Relaxed structures: AgSnTeSe

In AgSnTeSe, every Ag atom was replaced by Li, Cu or Au. Each began in the structure of AgSnTeSe, and the atoms and the lattice relaxed within its symmetry.

AgSnTeSe (R3m), relaxed in PBE (Quantum ESPRESSO):
{"group": "R3m", "cell": {"a": 4.194, "c": 20.283}, "sites": [["Ag", "3a", 0, 0, 0.0049], ["Se", "3a", 0, 0, 0.7462], ["Sn", "3a", 0, 0, 0.4953], ["Te", "3a", 0, 0, 0.2537]]}

LiSnTeSe (R3m), held on the lattice of AgSnTeSe, relaxed in PBE (Quantum ESPRESSO):
{"group": "R3m", "cell": {"a": 4.194, "c": 20.282}, "sites": [["Li", "3a", 0, 0, 0.989], ["Se", "3a", 0, 0, 0.2571], ["Sn", "3a", 0, 0, 0.5054], ["Te", "3a", 0, 0, 0.7486]]}
